Relaxed structures: SnSe

In SnSe, every Se atom was replaced by S or Te. Each began in the structure of SnSe, and the atoms and the lattice relaxed within its symmetry.

SnTe (Cmcm), unstable to distortion according to a learned potential, relaxed in rev-vdW-DF2 (VASP):
{"group": "Cmcm", "cell": {"a": 4.512, "b": 12.375, "c": 4.558}, "sites": [["Sn", "4c", 0, 0.1278, 0.25], ["Te", "4c", 0, 0.3659, 0.25]]}

SnS (Cmcm), held on the lattice of SnSe, relaxed in rev-vdW-DF2 (VASP):
{"group": "Cmcm", "cell": {"a": 4.265, "b": 11.759, "c": 4.272}, "sites": [["S", "4c", 0, 0.3515, 0.25], ["Sn", "4c", 0, 0.1321, 0.25]]}
